Relaxed structures: Mg2SiO4

In Mg2SiO4, one Si atom in 6 was replaced by B, Ga or Sb. All runs used one cell of 42 atoms, in which the atoms and the lattice relaxed.

Mg2SiO4 (Cmc21), relaxed in r2SCAN:
{"group": "Cmc2_1", "cell": {"a": 2.764, "b": 9.376, "c": 9.365}, "sites": [["Mg", "4a", 0, 0.1091, 0.5002], ["Mg", "4a", 0, 0.3613, 0.3312], ["O", "4a", 0, 0.0061, 0.2472], ["O", "4a", 0, 0.2477, 0.1393], ["O", "4a", 0, 0.2946, 0.8583], ["O", "4a", 0, 0.4548, 0.5226], ["Si", "4a", 0, 0.373, 0.6859]]}

B substituting for Si in Mg2SiO4 (Cmc21), 1 in 6, spin-polarized, relaxed in r2SCAN:
42
Lattice="4.1855 -4.7514 0.0309 -4.1855 -4.7514 0.0309 0 0.0615 -9.3422" pbc="T T T"
Mg 1.395 -3.862 -9.069
O 1.395 -7.557 -7.997
O -1.396 -7.515 -7.984
O 0.001 -2.764 -8.015
Mg -0.007 -6.078 -7.73
Mg 2.797 -6.078 -7.73
Mg -2.79 -6.019 -7.635
O 1.395 -4.676 -7.065
O -1.397 -4.665 -6.952
O 0.002 -9.417 -6.921
Si -2.79 -3.508 -6.391
Si -0.04 -3.536 -6.402
Si 2.83 -3.536 -6.402
O -1.407 -2.397 -5.975
O 1.395 -2.442 -5.999
O 0.012 -7.148 -5.944
O 0.045 -4.311 -4.904
O 2.745 -4.311 -4.904
O -2.79 -4.23 -4.83
Mg 1.395 -5.815 -4.63
Mg -0.032 -0.813 -4.471
Mg -1.363 -5.564 -4.44
O 1.395 -2.047 -3.828
O -0.011 -6.661 -3.285
O -1.384 -1.91 -3.316
Mg 0.04 -3.322 -3.133
Mg 2.75 -3.322 -3.133
Mg -2.79 -3.46 -2.937
O -1.189 -4.631 -2.364
O 3.979 -4.631 -2.364
O 1.395 -4.785 -2.278
Si -0.027 -5.792 -1.774
Si 2.817 -5.792 -1.774
O -1.589 -6.994 -1.31
O 0.193 -2.243 -1.341
O 1.395 -7.089 -1.235
B 1.395 -1.592 -1.012
O -0.042 -5.2 -0.174
O 2.832 -5.2 -0.174
Mg 0.025 -8.477 -0.078
O -2.79 -5.263 -0.141
Mg -1.42 -3.725 -0.109

B substituting for Si in Mg2SiO4 (Cmc21), 1 in 6, spin-polarized, relaxed in PBEsol:
42
Lattice="4.1968 -4.7682 0.028 -4.1968 -4.7682 0.028 0 0.0559 -9.3498" pbc="T T T"
Mg 1.399 -3.877 -9.095
O 1.399 -7.592 -8.013
O -1.402 -7.547 -7.998
O 0.003 -2.779 -8.026
Mg -0.005 -6.107 -7.738
Mg 2.803 -6.107 -7.738
Mg -2.798 -6.041 -7.652
O 1.399 -4.699 -7.074
O -1.402 -4.689 -6.963
O 0.004 -9.457 -6.935
Si -0.042 -3.561 -6.412
Si 2.84 -3.561 -6.412
Si -2.798 -3.526 -6.397
O 0.011 -7.18 -5.953
O 1.399 -2.461 -6.011
O -1.41 -2.412 -5.981
O 0.046 -4.337 -4.909
O 2.751 -4.337 -4.909
O -2.798 -4.245 -4.831
Mg 1.399 -5.841 -4.639
Mg -0.027 -0.817 -4.463
Mg -1.372 -5.585 -4.435
O 1.399 -2.061 -3.849
O -0.009 -6.685 -3.291
O -1.39 -1.917 -3.319
Mg 0.044 -3.331 -3.144
Mg 2.753 -3.331 -3.144
Mg -2.798 -3.471 -2.939
O -1.191 -4.644 -2.364
O 3.989 -4.644 -2.364
O 1.399 -4.798 -2.274
Si -0.026 -5.815 -1.774
Si 2.824 -5.815 -1.774
O -1.592 -7.016 -1.315
O 0.193 -2.248 -1.343
O 1.399 -7.108 -1.235
B 1.399 -1.591 -1.022
O -2.798 -5.273 -0.152
O -0.044 -5.219 -0.168
O 2.842 -5.219 -0.168
Mg 0.023 -8.508 -0.085
Mg -1.422 -3.74 -0.113

Ga substituting for Si in Mg2SiO4 (Cmc21), 1 in 6, spin-polarized, relaxed in r2SCAN:
42
Lattice="4.1659 -4.722 -0.0275 -4.1659 -4.722 -0.0275 0 -0.0551 -9.4427" pbc="T T T"
Mg 1.389 -3.728 -9.423
O -1.391 -7.533 -8.138
O 1.389 -7.514 -8.127
O 0.003 -2.811 -8.11
Mg -0.005 -6.065 -7.863
Mg 2.783 -6.065 -7.863
Mg -2.777 -6.052 -7.837
O -0.004 -9.412 -7.092
O -1.385 -4.69 -7.065
O 1.389 -4.701 -7.106
Si -2.777 -3.551 -6.496
Si -0.004 -3.562 -6.499
Si 2.781 -3.562 -6.499
O -0.004 -7.153 -6.081
O -1.385 -2.431 -6.054
O 1.389 -2.448 -6.078
O -2.777 -4.323 -4.956
O 0.012 -4.34 -4.979
O 2.765 -4.34 -4.979
Mg 1.389 -5.803 -4.762
Mg -1.382 -5.764 -4.704
Mg -0.007 -1.042 -4.677
O 1.389 -2.047 -3.516
O 0.018 -6.7 -3.447
O -1.407 -1.978 -3.42
Mg 0.004 -3.433 -3.167
Mg 2.773 -3.433 -3.167
Mg -2.777 -3.455 -3.127
O -1.276 -4.788 -2.423
O 1.389 -4.816 -2.364
O 4.054 -4.788 -2.423
Ga -2.777 -5.954 -1.761
Si 0.009 -5.94 -1.825
Si 2.768 -5.94 -1.825
O 1.389 -7.055 -1.366
O -1.238 -7.142 -1.328
O -0.151 -2.42 -1.3
O 0.006 -5.154 -0.248
O 2.771 -5.154 -0.248
Mg -0.004 -8.341 -0.064
O -2.777 -5.058 -0.116
Mg -1.384 -3.619 -0.037

Ga substituting for Si in Mg2SiO4 (Cmc21), 1 in 6, spin-polarized, relaxed in PBEsol (doubtful):
42
Lattice="4.1829 -4.7407 -0.0257 -4.1829 -4.7407 -0.0257 0 -0.0518 -9.4352" pbc="T T T"
Mg 1.394 -3.76 -9.418
O -1.397 -7.562 -8.133
O 1.394 -7.544 -8.121
O 0.003 -2.822 -8.108
Mg -0.006 -6.089 -7.864
Mg 2.794 -6.089 -7.864
Mg -2.789 -6.076 -7.836
O -0.004 -9.451 -7.083
O -1.39 -4.71 -7.057
O 1.394 -4.721 -7.098
Si -2.789 -3.569 -6.492
Si -0.003 -3.579 -6.494
Si 2.792 -3.579 -6.494
O -0.004 -7.181 -6.072
O 1.394 -2.458 -6.071
O -1.391 -2.441 -6.046
O 0.013 -4.354 -4.968
O 2.776 -4.354 -4.968
O -2.789 -4.336 -4.944
Mg 1.394 -5.817 -4.756
Mg -1.388 -5.774 -4.691
Mg -0.006 -1.034 -4.665
O 1.394 -2.05 -3.512
O 0.02 -6.723 -3.443
O -1.414 -1.983 -3.417
Mg 0.005 -3.441 -3.163
Mg 2.783 -3.441 -3.163
Mg -2.789 -3.468 -3.117
O -1.28 -4.802 -2.425
O 1.394 -4.828 -2.361
O 4.069 -4.802 -2.425
Ga -2.789 -5.975 -1.754
Si 0.009 -5.951 -1.813
Si 2.779 -5.951 -1.813
O 1.394 -7.077 -1.358
O -1.238 -7.169 -1.323
O -0.156 -2.428 -1.297
O 0.003 -5.17 -0.241
O 2.786 -5.17 -0.241
Mg -0.007 -8.391 -0.069
O -2.789 -5.074 -0.115
Mg -1.388 -3.65 -0.043

Sb substituting for Si in Mg2SiO4 (Cmc21), 1 in 6, spin-polarized, relaxed in r2SCAN:
42
Lattice="4.2596 -4.7596 -0.0476 -4.2596 -4.7596 -0.0476 0 -0.0948 -9.4514" pbc="T T T"
Mg -0.044 -8.508 -9.467
Mg -1.375 -3.748 -9.419
Mg 1.42 -3.986 -9.208
O -1.431 -7.611 -8.177
O 1.42 -7.575 -8.156
O 0.011 -2.851 -8.129
Mg -0.016 -6.149 -7.9
Mg 2.855 -6.149 -7.9
Mg -2.84 -6.124 -7.824
O -0.014 -9.501 -7.158
O 1.42 -4.762 -7.175
O -1.406 -4.742 -7.11
Si -2.84 -3.58 -6.522
Si -0.015 -3.592 -6.516
Si 2.854 -3.592 -6.516
O -0.011 -7.242 -6.136
O -1.409 -2.483 -6.088
O 1.42 -2.503 -6.098
O -2.84 -4.383 -5
O 0.007 -4.387 -5.017
O 2.832 -4.387 -5.017
Mg 1.42 -5.798 -4.762
Mg -1.404 -5.8 -4.745
Mg -0.016 -1.04 -4.697
O 0.033 -6.736 -3.524
O 1.42 -2.123 -3.529
O -1.453 -1.977 -3.476
Mg -0.043 -3.485 -3.21
Mg 2.882 -3.485 -3.21
Mg -2.84 -3.444 -3.191
O -1.36 -4.885 -2.485
O 1.42 -4.85 -2.442
O -0.06 -0.125 -2.438
Si 0.085 -6.002 -1.852
Si 2.755 -6.002 -1.852
Sb -2.84 -6.122 -1.658
O -1.042 -7.266 -1.407
O 1.42 -7.075 -1.438
O -0.378 -2.507 -1.359
O -0.007 -5.187 -0.295
O 2.846 -5.187 -0.295
O -2.84 -4.962 -0.053

Sb substituting for Si in Mg2SiO4 (Cmc21), 1 in 6, spin-polarized, relaxed in PBEsol:
42
Lattice="4.2666 -4.7773 -0.0445 -4.2666 -4.7773 -0.0445 0 -0.0887 -9.4718" pbc="T T T"
Mg -0.044 -8.536 -9.484
O -2.844 -5.074 -9.502
Mg -1.378 -3.759 -9.44
Mg 1.422 -4.004 -9.23
O -1.434 -7.64 -8.193
O 1.422 -7.602 -8.17
O 0.012 -2.863 -8.148
Mg -0.017 -6.171 -7.913
Mg 2.861 -6.171 -7.913
Mg -2.844 -6.148 -7.831
O -0.014 -9.534 -7.161
O 1.422 -4.778 -7.187
O -1.408 -4.757 -7.117
Si -2.844 -3.592 -6.532
Si -0.013 -3.606 -6.528
Si 2.857 -3.606 -6.528
O -0.013 -7.264 -6.14
O -1.41 -2.487 -6.096
O 1.422 -2.511 -6.11
O -2.844 -4.393 -5.003
O 0.011 -4.404 -5.023
O 2.834 -4.404 -5.023
Mg -1.406 -5.815 -4.756
Mg 1.422 -5.82 -4.771
Mg -0.016 -1.037 -4.711
O 1.422 -2.124 -3.56
O 0.031 -6.757 -3.523
O -1.453 -1.98 -3.479
Mg -0.036 -3.489 -3.221
Mg 2.88 -3.489 -3.221
Mg -2.844 -3.449 -3.196
O -1.342 -4.886 -2.494
O 4.186 -4.886 -2.494
O 1.422 -4.864 -2.436
Si 0.08 -6.017 -1.852
Si 2.764 -6.017 -1.852
Sb -2.844 -6.123 -1.668
O -1.064 -7.295 -1.399
O 1.422 -7.105 -1.432
O -0.358 -2.517 -1.354
O -0.012 -5.21 -0.287
O 2.856 -5.21 -0.287
